Relaxed structures: NbMoCN

In NbMoCN, one C atom in 8 was replaced by B or P. All runs used one cell of 32 atoms, in which the atoms and the lattice relaxed.

B substituting for C in NbMoCN (P63mc), 1 in 8, relaxed in PBE (Quantum ESPRESSO):
{"group": "P3m1", "cell": {"a": 5.869, "c": 11.557}, "sites": [["B", "1a", 0, 0, 0.3686], ["C", "1c", "2/3", "1/3", 0.8676], ["C", "3d", 0.1667, 0.3334, 0.8674], ["C", "3d", 0.5006, 0.0012, 0.367], ["Mo", "1b", "1/3", "2/3", 0.2507], ["Mo", "1b", "1/3", "2/3", 0.751], ["Mo", "3d", 0.3329, 0.1665, 0.7516], ["Mo", "3d", 0.3364, 0.1682, 0.2497], ["N", "1a", 0, 0, 0.132], ["N", "1c", "2/3", "1/3", 0.634], ["N", "3d", 0.002, 0.501, 0.1301], ["N", "3d", 0.1667, 0.3334, 0.6324], ["Nb", "1b", "1/3", "2/3", 0.4988], ["Nb", "1b", "1/3", "2/3", 0.9997], ["Nb", "3d", 0.333, 0.1665, 0.9998], ["Nb", "3d", 0.3378, 0.1689, 0.5012]]}

P substituting for C in NbMoCN (P63mc), 1 in 8, relaxed in PBE (Quantum ESPRESSO):
{"group": "P3m1", "cell": {"a": 5.902, "c": 11.646}, "sites": [["C", "1c", "2/3", "1/3", 0.8679], ["C", "3d", 0.1668, 0.3335, 0.8676], ["C", "3d", 0.5008, 0.0017, 0.3662], ["Mo", "1b", "1/3", "2/3", 0.2503], ["Mo", "1b", "1/3", "2/3", 0.7519], ["Mo", "3d", 0.3323, 0.1661, 0.7529], ["Mo", "3d", 0.3477, 0.1739, 0.2451], ["N", "1a", 0, 0, 0.1284], ["N", "1c", "2/3", "1/3", 0.6375], ["N", "3d", 0.0026, 0.5013, 0.128], ["N", "3d", 0.1678, 0.3355, 0.6341], ["Nb", "1b", "1/3", "2/3", 0.4997], ["Nb", "1b", "1/3", "2/3", 0.9984], ["Nb", "3d", 0.3317, 0.1659, 0.998], ["Nb", "3d", 0.348, 0.174, 0.5066], ["P", "1a", 0, 0, 0.3702]]}
